ZrTe3 (P4/mmm)

This crystal was built from SnTe3 (P4/mmm) by replacing Sn by Zr.

r2SCAN: meta-GGA DFT (VASP), gave the structure
HSE06: hybrid DFT (VASP), at the r2SCAN geometry
PBEsol: plane-wave DFT (VASP), relaxed for itself

Computing times, on virtual CPUs of a shared Intel Xeon server
Method | k-points | One run
r2SCAN (VASP) | 9×9×6 | not given
r2SCAN (GPAW) | 9×9×6 | 2.6 min on 2 CPUs
PBEsol (VASP) | 9×9×6 | not given
r2SCAN+SOC (VASP) | 9×9×6 | not given
revTPSS (VASP) | 9×9×6 | not given
SCAN+rVV10 (VASP) | 9×9×6 | not given
HSE06 (VASP) | 8×8×6 | not given
HSE12s (VASP) | 5×5×3 | not given
One run is the wall time to compute the 4-atom cell from scratch, at fixed geometry with those k-points, plus any analysis of its bands, orbitals and charges, which differs between methods. HSE06 (VASP) takes its exact exchange from every second k-point along each axis.

A machine-learned potential finds that this structure, once disturbed, distorts and gains at least 419 meV per atom. r2SCAN: This metal's shear constants change too much with the k-mesh or smearing to give. The Fermi velocity is from interpolated bands, which at times puts it 10 to 20% too low. HSE06 tends to make a metal's bands too wide and its moments too large, so a GGA is often nearer to measurement. The density of states is a broadened average over interpolated bands, and can be 20% or more from the value at the Fermi level itself.

{"space_group": "P4/mmm (No. 123)", "abc_angstrom": [4.315, 4.315, 6.217], "angles": [90, 90, 90], "sites": [["Zr", "1a", 0, 0, 0], ["Te", "1b", 0, 0, 0.5], ["Te", "1c", 0.5, 0.5, 0], ["Te", "1d", 0.5, 0.5, 0.5]]}

Property | r2SCAN | HSE06 | PBEsol
Formation energy (eV/atom) | −0.141 | n/a | −0.132
Volume per atom (Å³) | 28.94 | n/a | 27.77
Bulk modulus (GPa) | 65 | n/a | n/a
Density of states at E_F (states/eV per atom) | 0.95 | 0.76 | 0.94
Highest phonon at Γ (cm⁻¹) | n/a | n/a | 176
Mean Fermi velocity (10⁵ m/s) | 4.4 | 6.0 | 4.4

It has no band gap in r2SCAN, and the states at the Fermi level are mainly Zr d. It has none in HSE06 either. With 11×11×8 k-points in place of 9×9×6, r2SCAN gives a density of states at E_F of 1.05 states/eV per atom.

A sample of this composition has been made, with a cell that fits P21/m (quoted by Hoesch et al., 2009).

At 0 K, PBEsol finds it unstable, with imaginary vibration at the zone centre (down to 28i cm⁻¹).